Crystal record: Nb4NiPt3Si8 (I-42m)

This crystal was modelled from NbNiSi2 (P4/nmm) by replacing 75% of the Ni by Pt in an ordered pattern.

r2SCAN: meta-GGA DFT (VASP), gave the structure
PBEsol: plane-wave DFT (GPAW), relaxed for itself
PET-OMat-S: machine-learned potential, relaxed for itself
SOGGA: plane-wave DFT (VASP), relaxed for itself

Computing times, on virtual CPUs of a shared AMD EPYC server
Method | k-points | One run
r2SCAN (VASP) | 6×6×6 | not given
PBEsol (GPAW) | 6×6×6 | 5.6 min on 8 CPUs
SOGGA (VASP) | 6×6×6 | not given
PET-OMat-S | n/a | under 1 s on 1 CPU
One run is the wall time to compute the 16-atom cell from scratch, at fixed geometry with those k-points, plus any analysis of its bands, orbitals and charges, which differs between methods.

The properties listed below are for a state with no moment on Ni. SOGGA is a GGA for solids, which keeps the gradient expansion to second order. The density of states is a broadened average over interpolated bands, and can be 20% or more from the value at the Fermi level itself.

Formation energy (eV/atom): r2SCAN gives −0.546, PBEsol gives −0.607, PET-OMat-S gives −0.516, SOGGA gives −0.684
Volume per atom (Å³): r2SCAN gives 14.91, PBEsol gives 14.69, PET-OMat-S gives 15.20, SOGGA gives 14.49
Bulk modulus (GPa): PET-OMat-S gives 160
Density of states within 0.4 eV of E_F (states/eV per atom): r2SCAN gives 0.47, PBEsol gives 0.49, SOGGA gives 0.48

It has no band gap in r2SCAN.

At 0 K, PET-OMat-S finds no imaginary vibration in a supercell of 64 atoms. Its r2SCAN energy of mixing from NbNiSi2 and NbPtSi2 in the P4/nmm structure is −4 meV/atom.

data_Nb4NiPt3Si8
_symmetry_space_group_name_H-M 'I-42m'
_symmetry_Int_Tables_number 121
_cell_length_a 5.181
_cell_length_b 5.181
_cell_length_c 17.77
_cell_angle_alpha 90
_cell_angle_beta 90
_cell_angle_gamma 90
loop_
_atom_site_label
_atom_site_fract_x
_atom_site_fract_y
_atom_site_fract_z
Si1 0 0.5 0.25
Si2 0 0 0.2497
Si3 0.242 0.242 0.4081
Pt1 0 0.5 0
Pt2 0 0 0
Ni1 0 0 0.5
Nb1 0.2493 0.2493 0.14